Relaxed structures: HfZrSeS5

Sheets with different numbers of (001) layers were taken from layered HfZrSeS5, stacked as in the bulk. Indices refer to the conventional cell of the ordered crystal (Pm). Each sheet stands free in vacuum, and its atoms and in-plane lattice relaxed.

A sheet of HfZrSeS5 (Pm), 1 layer, relaxed in PBE+D3(BJ) (GPAW):
8
Lattice="3.6187 0 0 0 5.0506 0 0 0 19.117" pbc="T T F"
S 0 0.759 6.526
S 0 2.849 6.529
Zr 1.809 1.804 8.089
S 1.809 4.324 9.016
S 0 1.812 9.957
Hf 0 4.332 10.87
S 1.809 0.447 12.289
Se 1.809 3.253 12.659

A sheet of HfZrSeS5 (Pm), 2 layers, relaxed in PBE+D3(BJ) (GPAW):
16
Lattice="3.6168 0 0 0 5.0446 0 0 0 28.1567" pbc="T T F"
S 0 0.762 6.516
S 0 2.852 6.519
Zr 1.808 1.807 8.078
S 1.808 4.325 9.004
S 0 1.814 9.948
Hf 0 4.334 10.858
S 1.808 0.436 12.298
Se 1.808 3.23 12.615
S 0 1.885 15.548
S 0 3.971 15.618
Zr 1.808 2.9 17.139
S 1.808 0.374 18.066
S 0 2.906 19.009
Hf 0 0.381 19.922
S 1.808 1.546 21.34
Se 1.808 4.345 21.711
